Relaxed structures: CaSe

A uniaxial stress strained CaSe along [001]. Positive strain is tensile. The atoms and the rest of the lattice relaxed, so that the only stress is the imposed one.

CaSe (Fm-3m), +1% uniaxial strain along [001], relaxed in PBEsol (Quantum ESPRESSO):
{"group": "I4/mmm", "cell": {"a": 4.14, "c": 5.921}, "sites": [["Ca", "2a", 0, 0, 0], ["Se", "2b", 0, 0, 0.5]]}

CaSe (Fm-3m), +1% uniaxial strain along [001], relaxed in PBE (VASP):
{"group": "I4/mmm", "cell": {"a": 4.206, "c": 6.018}, "sites": [["Ca", "2a", 0, 0, 0], ["Se", "2b", 0, 0, 0.5]]}

CaSe (Fm-3m), +2% uniaxial strain along [001], relaxed in PBEsol (Quantum ESPRESSO):
{"group": "I4/mmm", "cell": {"a": 4.134, "c": 5.98}, "sites": [["Ca", "2a", 0, 0, 0], ["Se", "2b", 0, 0, 0.5]]}

CaSe (Fm-3m), +2% uniaxial strain along [001], relaxed in PBE (VASP):
{"group": "I4/mmm", "cell": {"a": 4.2, "c": 6.077}, "sites": [["Ca", "2a", 0, 0, 0], ["Se", "2b", 0, 0, 0.5]]}

CaSe (Fm-3m), +3% uniaxial strain along [001], relaxed in PBEsol (Quantum ESPRESSO):
{"group": "I4/mmm", "cell": {"a": 4.129, "c": 6.038}, "sites": [["Ca", "2a", 0, 0, 0], ["Se", "2b", 0, 0, 0.5]]}

CaSe (Fm-3m), +3% uniaxial strain along [001], relaxed in PBE (VASP):
{"group": "I4/mmm", "cell": {"a": 4.194, "c": 6.137}, "sites": [["Ca", "2a", 0, 0, 0], ["Se", "2b", 0, 0, 0.5]]}

CaSe (Fm-3m), +3% uniaxial strain along [001], other dimensions held, relaxed in PBEsol (Quantum ESPRESSO):
{"group": "I4/mmm", "cell": {"a": 4.145, "c": 6.038}, "sites": [["Ca", "2a", 0, 0, 0], ["Se", "2b", 0, 0, 0.5]]}

CaSe (Fm-3m), +3% uniaxial strain along [001], other dimensions held, relaxed in PBE (VASP):
{"group": "I4/mmm", "cell": {"a": 4.213, "c": 6.137}, "sites": [["Ca", "2a", 0, 0, 0], ["Se", "2b", 0, 0, 0.5]]}
